Relaxed structures: SrWO4

In SrWO4, one W atom in 4 was replaced by Ti or Ag. All runs used one cell of 24 atoms, in which the atoms and the lattice relaxed.

SrWO4 (C2/c), relaxed in HSE06:
{"group": "C2/c", "cell": {"a": 7.699, "b": 11.994, "c": 5.444, "beta": 134.94}, "sites": [["O", "8f", 0.1377, 0.2066, 0.1531], ["O", "8f", 0.2347, 0.0432, 0.623], ["Sr", "4e", 0, 0.3749, 0.75], ["W", "4e", 0, 0.1247, 0.25]]}

Ti substituting for W in SrWO4 (C2/c), 1 in 4, spin-polarized, relaxed in HSE06:
24
Lattice="-2.7344 2.7873 -6.02 -2.7344 2.7873 6.02 5.3397 5.4463 0" pbc="T T T"
O -1.383 4.773 -5.054
O 1.19 6.266 -5.045
Sr 2.638 5.478 -3.01
W -0.097 8.266 -2.977
O -0.823 4.204 -2.051
O 0.633 6.962 -2.006
O -3.388 4.04 -1.03
O 1.847 4.008 -0.974
O 3.428 6.949 -0.974
O -2.146 7.045 -1.03
W 2.629 2.745 0
W -2.694 2.765 0
Sr -0.127 5.581 0.086
Sr -0.066 10.95 0.086
O -1.416 3.525 0.966
O 1.351 7.478 0.975
O -4.006 4.741 2.039
O 1.369 4.748 2.038
O 3.906 6.209 2.038
O -1.528 6.344 2.039
Sr -0.032 2.755 2.949
Ti -2.767 5.543 2.955
O -1.976 4.094 3.969
O 1.907 6.782 4.014

Ti substituting for W in SrWO4 (C2/c), 1 in 4, spin-polarized, relaxed in PBEsol:
24
Lattice="-2.6999 2.6973 -5.9189 -2.6999 2.6973 5.9189 5.4034 5.3982 0" pbc="T T T"
O -1.292 4.599 -4.94
O 1.252 6.154 -4.918
Ti 0.001 2.698 -2.955
Sr 2.703 5.397 -2.951
O -0.832 3.987 -1.967
O 0.77 6.821 -1.971
O -3.46 3.951 -1.015
O 1.914 3.987 -0.961
O -1.938 6.84 -1.015
O 3.491 6.808 -0.961
W -2.676 2.704 0.002
W 2.678 2.693 0.002
Sr -5.368 5.379 -0.001
Sr -0.03 5.412 -0.001
O -1.406 3.494 0.979
O 1.453 7.338 1.001
O -3.986 4.56 1.975
O 1.427 4.629 1.96
O -1.412 6.231 1.975
O 3.979 6.165 1.96
Sr 0.001 2.698 2.953
W 2.703 5.397 2.951
O 1.936 6.67 3.947
O -1.866 4.107 3.951

Ti substituting for W in SrWO4 (C2/c), 1 in 4, spin-polarized, relaxed in r2SCAN:
24
Lattice="-2.7142 2.7686 -5.9861 -2.7142 2.7686 5.9861 5.3317 5.4406 0" pbc="T T T"
O -1.363 4.735 -5.019
O 1.201 6.256 -5.005
Sr 2.642 5.465 -2.989
W -0.073 8.233 -2.971
O -0.827 4.163 -2.017
O 0.676 6.936 -1.99
O -3.388 4.017 -1.039
O 1.832 4.013 -0.974
O 3.452 6.917 -0.974
O -2.089 7.009 -1.039
W -2.672 2.746 -0.001
W 2.624 2.743 -0.001
Sr -5.367 5.475 0.063
Sr -0.11 5.552 0.063
O -1.399 3.523 0.967
O 1.368 7.442 0.981
O -3.977 4.694 2.025
O 1.377 4.716 2.006
O 3.906 6.214 2.006
O -1.5 6.333 2.025
Sr -0.024 2.744 2.941
Ti -2.738 5.513 2.974
O -1.935 4.094 3.969
O 1.893 6.762 3.996

Ag substituting for W in SrWO4 (C2/c), 1 in 4, spin-polarized, relaxed in HSE06:
24
Lattice="-2.7338 2.7269 -6.1032 -2.6962 2.4156 5.9515 5.7469 5.4626 -0.1242" pbc="T T T"
W 0.137 5.339 -5.947
O -1.339 4.6 -5.235
O 1.276 6.453 -5.047
Sr -2.575 5.223 -3.129
Sr 2.91 5.394 -3.01
O -0.401 3.914 -2.317
O 0.956 6.744 -2.248
O -1.816 6.628 -1.156
O 2.172 3.833 -0.952
O -3.347 3.898 -1.029
O 3.772 7.013 -0.797
Sr 0.216 5.329 -0.162
Sr 5.601 5.397 -0.044
W -2.822 2.807 0.237
O 1.528 7.254 0.705
O -1.398 3.682 1.156
O -1.45 6.497 1.486
O -4.032 3.804 1.627
O 1.536 4.607 1.938
O 4.217 6.243 1.95
Ag -2.09 5.031 2.548
W 2.974 5.252 2.796
O -2.111 3.54 3.865
O 2.246 6.47 3.853

Ag substituting for W in SrWO4 (C2/c), 1 in 4, spin-polarized, relaxed in PBEsol:
24
Lattice="-2.6558 2.6502 -5.928 -2.7227 2.3686 5.8365 5.7786 5.4198 -0.1587" pbc="T T T"
Sr 3.022 8.002 -6.047
W 0.218 5.27 -5.772
O -1.266 4.468 -5.128
O 1.426 6.399 -4.885
Sr -2.527 5.102 -3.017
Sr 3.034 5.366 -2.909
O -0.503 3.844 -2.178
O 1.085 6.66 -2.153
O -1.771 6.52 -1.114
O 2.217 3.859 -0.971
O -3.358 3.81 -0.919
O 3.844 6.872 -0.849
Sr 0.23 5.211 -0.193
W -2.742 2.695 0.307
O 1.627 7.081 0.74
O -1.344 3.67 1.149
O -1.381 6.451 1.512
O -3.864 3.697 1.772
O 1.596 4.412 1.814
O 4.228 6.25 1.814
Ag -2.175 5.049 2.58
W 3.009 5.176 2.651
O -2.307 3.433 3.632
O 2.228 6.347 3.741

Ag substituting for W in SrWO4 (C2/c), 1 in 4, spin-polarized, relaxed in r2SCAN:
24
Lattice="-2.7115 2.7091 -6.0454 -2.7048 2.4101 5.9134 5.7406 5.446 -0.1328" pbc="T T T"
Sr 2.914 8.083 -6.088
W 0.157 5.322 -5.898
O -1.335 4.574 -5.211
O 1.308 6.449 -4.996
Sr -2.565 5.2 -3.099
Sr 2.943 5.395 -2.974
O -0.451 3.879 -2.271
O 0.974 6.717 -2.214
O -1.799 6.605 -1.152
O 2.175 3.843 -0.972
O -3.351 3.869 -1.015
O 3.777 6.96 -0.822
Sr 0.203 5.292 -0.166
W -2.811 2.768 0.249
O 1.51 7.21 0.69
O -1.37 3.666 1.14
O -1.47 6.512 1.502
O -3.947 3.801 1.681
O 1.523 4.567 1.912
O 4.183 6.263 1.904
Ag -2.112 5.012 2.556
W 2.961 5.238 2.764
O 2.226 6.449 3.836
O -2.098 3.511 3.858
